Relaxed structures: MgMnP

In MgMnP, one Mg atom in 8 was replaced by Ag, Sn or Pb. All runs used one cell of 24 atoms, in which the atoms and the lattice relaxed.

MgMnP (P4/nmm), spin-polarized, relaxed in r2SCAN+rVV10:
{"group": "P4/nmm", "origin": 2, "cell": {"a": 3.701, "c": 6.307}, "sites": [["Mg", "2c", 0.25, 0.25, 0.3417], ["Mn", "2a", 0.25, 0.75, 0], ["P", "2c", 0.25, 0.25, 0.7571]]}

MgMnP (P4/nmm), spin-polarized, relaxed in HSE06 (doubtful):
{"group": "P4/nmm", "origin": 2, "cell": {"a": 3.951, "c": 6.345}, "sites": [["Mg", "2c", 0.25, 0.25, 0.3425], ["Mn", "2a", 0.25, 0.75, 0], ["P", "2c", 0.25, 0.25, 0.7473]]}

MgMnP (P4/nmm), spin-polarized, relaxed in HSEsol (doubtful):
{"group": "P4/nmm", "origin": 2, "cell": {"a": 3.914, "c": 6.302}, "sites": [["Mg", "2c", 0.25, 0.25, 0.3421], ["Mn", "2a", 0.25, 0.75, 0], ["P", "2c", 0.25, 0.25, 0.7487]]}

Ag substituting for Mg in MgMnP (P4/nmm), 1 in 8, spin-polarized, relaxed in r2SCAN:
{"group": "I4mm", "cell": {"a": 7.422, "c": 12.627}, "sites": [["Ag", "2a", 0, 0, 0.1833], ["Mg", "2a", 0, 0, 0.6709], ["Mg", "4b", 0, 0.5, 0.1701], ["Mg", "8c", 0.2492, 0.2492, 0.3274], ["Mn", "8d", 0, 0.2499, 0.001], ["Mn", "8d", 0, 0.2502, 0.4986], ["P", "2a", 0, 0, 0.3839], ["P", "2a", 0, 0, 0.8791], ["P", "4b", 0, 0.5, 0.3783], ["P", "8c", 0.2463, 0.2463, 0.6196]]}

Ag substituting for Mg in MgMnP (P4/nmm), 1 in 8, spin-polarized, relaxed in PBEsol:
{"group": "I4mm", "cell": {"a": 7.429, "c": 12.179}, "sites": [["Ag", "2a", 0, 0, 0.1825], ["Mg", "2a", 0, 0, 0.6701], ["Mg", "4b", 0, 0.5, 0.1695], ["Mg", "8c", 0.2491, 0.2491, 0.3282], ["Mn", "8d", 0, 0.2489, 0.0013], ["Mn", "8d", 0, 0.2497, 0.498], ["P", "2a", 0, 0, 0.3888], ["P", "2a", 0, 0, 0.8874], ["P", "4b", 0, 0.5, 0.3877], ["P", "8c", 0.2472, 0.2472, 0.6117]]}

Ag substituting for Mg in MgMnP (P4/nmm), 1 in 8, spin-polarized, relaxed in r2SCAN+rVV10:
{"group": "I4mm", "cell": {"a": 7.401, "c": 12.596}, "sites": [["Ag", "2a", 0, 0, 0.1829], ["Mg", "2a", 0, 0, 0.6709], ["Mg", "4b", 0, 0.5, 0.1702], ["Mg", "8c", 0.2492, 0.2492, 0.3274], ["Mn", "8d", 0, 0.2498, 0.0009], ["Mn", "8d", 0, 0.2502, 0.4986], ["P", "2a", 0, 0, 0.3837], ["P", "2a", 0, 0, 0.879], ["P", "4b", 0, 0.5, 0.3783], ["P", "8c", 0.2465, 0.2465, 0.6197]]}

Ag substituting for Mg in MgMnP (P4/nmm), 1 in 8, spin-polarized, relaxed in HSE06 (doubtful):
{"group": "I4mm", "cell": {"a": 7.968, "c": 12.691}, "sites": [["Ag", "2a", 0, 0, 0.1742], ["Mg", "2a", 0, 0, 0.671], ["Mg", "4b", 0, 0.5, 0.1716], ["Mg", "8c", 0.2468, 0.2468, 0.3269], ["Mn", "8d", 0, 0.2497, 0.4977], ["Mn", "8d", 0, 0.2504, 0.0034], ["P", "2a", 0, 0, 0.3759], ["P", "2a", 0, 0, 0.8751], ["P", "4b", 0, 0.5, 0.3728], ["P", "8c", 0.2433, 0.2433, 0.6258]]}

Ag substituting for Mg in MgMnP (P4/nmm), 1 in 8, spin-polarized, relaxed in HSEsol (doubtful):
{"group": "I4mm", "cell": {"a": 7.878, "c": 12.567}, "sites": [["Ag", "2a", 0, 0, 0.1751], ["Mg", "2a", 0, 0, 0.6713], ["Mg", "4b", 0, 0.5, 0.171], ["Mg", "8c", 0.248, 0.248, 0.3272], ["Mn", "8d", 0, 0.2498, 0.0028], ["Mn", "8d", 0, 0.2507, 0.4983], ["P", "2a", 0, 0, 0.3766], ["P", "2a", 0, 0, 0.8765], ["P", "4b", 0, 0.5, 0.3737], ["P", "8c", 0.2447, 0.2447, 0.6244]]}

Sn substituting for Mg in MgMnP (P4/nmm), 1 in 8, spin-polarized, relaxed in r2SCAN:
{"group": "I4mm", "cell": {"a": 7.553, "c": 12.754}, "sites": [["Mg", "2a", 0, 0, 0.6711], ["Mg", "4b", 0, 0.5, 0.1705], ["Mg", "8c", 0.2461, 0.2461, 0.8292], ["Mn", "8d", 0, 0.2501, 0.4979], ["Mn", "8d", 0, 0.2573, 0.0014], ["P", "2a", 0, 0, 0.395], ["P", "2a", 0, 0, 0.8738], ["P", "4b", 0, 0.5, 0.3746], ["P", "8c", 0.2419, 0.2419, 0.6216], ["Sn", "2a", 0, 0, 0.1698]]}

Sn substituting for Mg in MgMnP (P4/nmm), 1 in 8, spin-polarized, relaxed in PBEsol:
{"group": "I4mm", "cell": {"a": 7.591, "c": 11.956}, "sites": [["Mg", "2a", 0, 0, 0.6662], ["Mg", "4b", 0, 0.5, 0.169], ["Mg", "8c", 0.2492, 0.2492, 0.3297], ["Mn", "8d", 0, 0.2468, 0.0017], ["Mn", "8d", 0, 0.2556, 0.4984], ["P", "2a", 0, 0, 0.4145], ["P", "2a", 0, 0, 0.8872], ["P", "4b", 0, 0.5, 0.3916], ["P", "8c", 0.243, 0.243, 0.6052], ["Sn", "2a", 0, 0, 0.1706]]}

Sn substituting for Mg in MgMnP (P4/nmm), 1 in 8, spin-polarized, relaxed in r2SCAN+rVV10:
{"group": "I4mm", "cell": {"a": 7.517, "c": 12.751}, "sites": [["Mg", "2a", 0, 0, 0.6715], ["Mg", "4b", 0, 0.5, 0.1707], ["Mg", "8c", 0.2465, 0.2465, 0.8288], ["Mn", "8d", 0, 0.2519, 0.498], ["Mn", "8d", 0, 0.2535, 0.0011], ["P", "2a", 0, 0, 0.3948], ["P", "2a", 0, 0, 0.8742], ["P", "4b", 0, 0.5, 0.3744], ["P", "8c", 0.2424, 0.2424, 0.6218], ["Sn", "2a", 0, 0, 0.1709]]}

Sn substituting for Mg in MgMnP (P4/nmm), 1 in 8, spin-polarized, relaxed in HSE06 (doubtful):
{"group": "I4mm", "cell": {"a": 7.954, "c": 12.868}, "sites": [["Mg", "2a", 0, 0, 0.6702], ["Mg", "4b", 0, 0.5, 0.171], ["Mg", "8c", 0.2498, 0.2498, 0.3285], ["Mn", "8d", 0, 0.2516, 0.9996], ["Mn", "8d", 0, 0.2526, 0.4989], ["P", "2a", 0, 0, 0.3874], ["P", "2a", 0, 0, 0.8745], ["P", "4b", 0, 0.5, 0.3719], ["P", "8c", 0.2423, 0.2423, 0.6263], ["Sn", "2a", 0, 0, 0.1687]]}

Sn substituting for Mg in MgMnP (P4/nmm), 1 in 8, spin-polarized, relaxed in HSEsol (doubtful):
{"group": "I4mm", "cell": {"a": 7.872, "c": 12.766}, "sites": [["Mg", "2a", 0, 0, 0.6698], ["Mg", "4b", 0, 0.5, 0.1709], ["Mg", "8c", 0.2497, 0.2497, 0.3288], ["Mn", "8d", 0, 0.2512, 0.9999], ["Mn", "8d", 0, 0.2525, 0.4988], ["P", "2a", 0, 0, 0.387], ["P", "2a", 0, 0, 0.8752], ["P", "4b", 0, 0.5, 0.3728], ["P", "8c", 0.2428, 0.2428, 0.6255], ["Sn", "2a", 0, 0, 0.1688]]}

Pb substituting for Mg in MgMnP (P4/nmm), 1 in 8, spin-polarized, relaxed in r2SCAN:
{"group": "I4mm", "cell": {"a": 7.842, "c": 12.817}, "sites": [["Mg", "2a", 0, 0, 0.6683], ["Mg", "4b", 0, 0.5, 0.1693], ["Mg", "8c", 0.2454, 0.2454, 0.8291], ["Mn", "8d", 0, 0.2527, 0.0004], ["Mn", "8d", 0, 0.2557, 0.4976], ["P", "2a", 0, 0, 0.3987], ["P", "2a", 0, 0, 0.8752], ["P", "4b", 0, 0.5, 0.3718], ["P", "8c", 0.2404, 0.2404, 0.6228], ["Pb", "2a", 0, 0, 0.1763]]}

Pb substituting for Mg in MgMnP (P4/nmm), 1 in 8, spin-polarized, relaxed in PBEsol:
{"group": "I4mm", "cell": {"a": 7.608, "c": 12.044}, "sites": [["Mg", "2a", 0, 0, 0.6651], ["Mg", "4b", 0, 0.5, 0.1683], ["Mg", "8c", 0.2491, 0.2491, 0.8301], ["Mn", "8d", 0, 0.2468, 0.0003], ["Mn", "8d", 0, 0.2574, 0.4986], ["P", "2a", 0, 0, 0.4208], ["P", "2a", 0, 0, 0.8863], ["P", "4b", 0, 0.5, 0.3907], ["P", "8c", 0.2427, 0.2427, 0.6039], ["Pb", "2a", 0, 0, 0.1785]]}

Pb substituting for Mg in MgMnP (P4/nmm), 1 in 8, spin-polarized, relaxed in r2SCAN+rVV10:
{"group": "I4mm", "cell": {"a": 7.782, "c": 12.798}, "sites": [["Mg", "2a", 0, 0, 0.6689], ["Mg", "4b", 0, 0.5, 0.1692], ["Mg", "8c", 0.2458, 0.2458, 0.8291], ["Mn", "8d", 0, 0.2525, 0.0003], ["Mn", "8d", 0, 0.2561, 0.4976], ["P", "2a", 0, 0, 0.3993], ["P", "2a", 0, 0, 0.8757], ["P", "4b", 0, 0.5, 0.3718], ["P", "8c", 0.24, 0.24, 0.6224], ["Pb", "2a", 0, 0, 0.1766]]}

Pb substituting for Mg in MgMnP (P4/nmm), 1 in 8, spin-polarized, relaxed in HSE06:
{"group": "I4mm", "cell": {"a": 7.983, "c": 12.903}, "sites": [["Mg", "2a", 0, 0, 0.6695], ["Mg", "4b", 0, 0.5, 0.1704], ["Mg", "8c", 0.2486, 0.2486, 0.8284], ["Mn", "8d", 0, 0.2525, 0.9989], ["Mn", "8d", 0, 0.2545, 0.4984], ["P", "2a", 0, 0, 0.3932], ["P", "2a", 0, 0, 0.8756], ["P", "4b", 0, 0.5, 0.371], ["P", "8c", 0.2413, 0.2413, 0.6258], ["Pb", "2a", 0, 0, 0.1734]]}

Pb substituting for Mg in MgMnP (P4/nmm), 1 in 8, spin-polarized, relaxed in HSEsol:
{"group": "I4mm", "cell": {"a": 7.906, "c": 12.802}, "sites": [["Mg", "2a", 0, 0, 0.6689], ["Mg", "4b", 0, 0.5, 0.1702], ["Mg", "8c", 0.249, 0.249, 0.8287], ["Mn", "8d", 0, 0.2523, 0.9993], ["Mn", "8d", 0, 0.2545, 0.4983], ["P", "2a", 0, 0, 0.3936], ["P", "2a", 0, 0, 0.8759], ["P", "4b", 0, 0.5, 0.3718], ["P", "8c", 0.2415, 0.2415, 0.6248], ["Pb", "2a", 0, 0, 0.1736]]}
